Relaxed structures: LaPtAuGa2

Films of LaPtAuGa2 with (110) faces were cut to different thicknesses. Each has the bulk's composition, and bare surfaces. Indices refer to the conventional cell of the ordered crystal (Cmme). On the tetragonal axes of the simpler crystal in which Ga and La aren't told apart, (110) is of the type {100}. The in-plane lattice was held at the bulk's, and all atoms relaxed.

The (110) surface of LaPtAuGa2 (P4/nmm), 4.4 Å film, relaxed in r2SCAN:
10
Lattice="10.3262 0 0 0 4.4234 0 0 0 15.1873" pbc="T T F"
Au 10.008 0.008 5.992
La 1.863 2.22 6.204
Ga 8.984 2.22 6.456
Ga 5.886 0.008 7.175
Pt 3.406 0.008 7.422
Pt 6.92 2.22 7.765
Ga 4.44 2.22 8.012
Ga 1.343 0.008 8.732
La 8.463 0.008 8.984
Au 0.318 2.22 9.196

The (110) surface of LaPtAuGa2 (P4/nmm), 4.4 Å film, relaxed in PBEsol:
10
Lattice="10.2765 0 0 0 4.3829 0 0 0 15.1873" pbc="T T F"
Au 10.047 0.008 6.104
La 1.893 2.2 6.27
Ga 8.934 2.2 6.418
Ga 5.86 0.008 7.021
Pt 3.414 0.008 7.444
Pt 6.862 2.2 7.743
Ga 4.417 2.2 8.166
Ga 1.342 0.008 8.77
La 8.383 0.008 8.918
Au 0.229 2.2 9.084

The (110) surface of LaPtAuGa2 (P4/nmm), 6.6 Å film, relaxed in r2SCAN:
15
Lattice="10.3262 0 0 0 4.4234 0 0 0 17.3747" pbc="T T F"
Ga 8.956 2.222 6.39
Ga 5.232 0.01 6.459
Au 10.297 0.01 6.544
Pt 6.478 2.222 6.629
La 2.644 2.222 6.688
Ga 1.369 0.01 8.687
Pt 3.82 0.01 8.687
La 7.684 0.01 8.687
Ga 5.096 2.222 8.687
Au 10.303 2.222 8.687
La 2.644 2.222 10.687
Pt 6.478 2.222 10.746
Au 10.297 0.01 10.83
Ga 5.232 0.01 10.916
Ga 8.956 2.222 10.985

The (110) surface of LaPtAuGa2 (P4/nmm), 6.6 Å film, relaxed in PBEsol:
15
Lattice="10.2765 0 0 0 4.3829 0 0 0 17.3747" pbc="T T F"
Ga 8.908 2.201 6.399
Ga 5.207 0.01 6.464
Au 10.238 0.01 6.569
Pt 6.448 2.202 6.634
La 2.635 2.201 6.729
Ga 1.359 0.01 8.687
Pt 3.801 0.01 8.687
La 7.65 0.01 8.687
Ga 5.081 2.201 8.687
Au 10.26 2.201 8.687
La 2.635 2.201 10.646
Pt 6.448 2.201 10.741
Au 10.238 0.01 10.806
Ga 5.207 0.01 10.91
Ga 8.908 2.201 10.976

The (110) surface of LaPtAuGa2 (P4/nmm), 8.7 Å film, relaxed in r2SCAN:
20
Lattice="10.3262 0 0 0 4.4234 0 0 0 19.562" pbc="T T F"
Ga 8.98 2.223 6.254
Ga 5.284 0.012 6.435
Au 10.299 0.012 6.571
Pt 6.505 2.223 6.641
La 2.671 2.223 6.769
Pt 3.847 0.012 8.563
La 7.705 0.012 8.58
Au 10.306 2.223 8.61
Ga 1.393 0.012 8.793
Ga 5.169 2.223 8.814
Ga 5.157 0.012 10.748
Ga 8.933 2.223 10.769
Au 0.02 0.012 10.952
La 2.621 2.223 10.982
Pt 6.479 2.223 10.999
La 7.655 0.012 12.793
Pt 3.822 0.012 12.921
Au 0.028 2.223 12.992
Ga 5.042 2.223 13.127
Ga 1.347 0.012 13.308

The (110) surface of LaPtAuGa2 (P4/nmm), 8.7 Å film, relaxed in PBEsol:
20
Lattice="10.2765 0 0 0 4.3829 0 0 0 19.562" pbc="T T F"
Ga 8.944 2.203 6.299
Ga 5.258 0.012 6.431
Au 10.269 0.012 6.629
Pt 6.481 2.203 6.646
La 2.659 2.203 6.809
Pt 3.845 0.012 8.563
La 7.657 0.012 8.585
Au 10.274 2.203 8.634
Ga 1.41 0.012 8.819
Ga 5.154 2.203 8.81
Ga 8.866 2.203 10.743
Ga 5.123 0.012 10.753
Au 0.002 0.012 10.928
La 2.62 2.203 10.977
Pt 6.432 2.203 10.999
La 7.617 0.012 12.753
Pt 3.795 0.012 12.916
Au 0.008 2.203 12.933
Ga 5.018 2.203 13.132
Ga 1.332 0.012 13.263
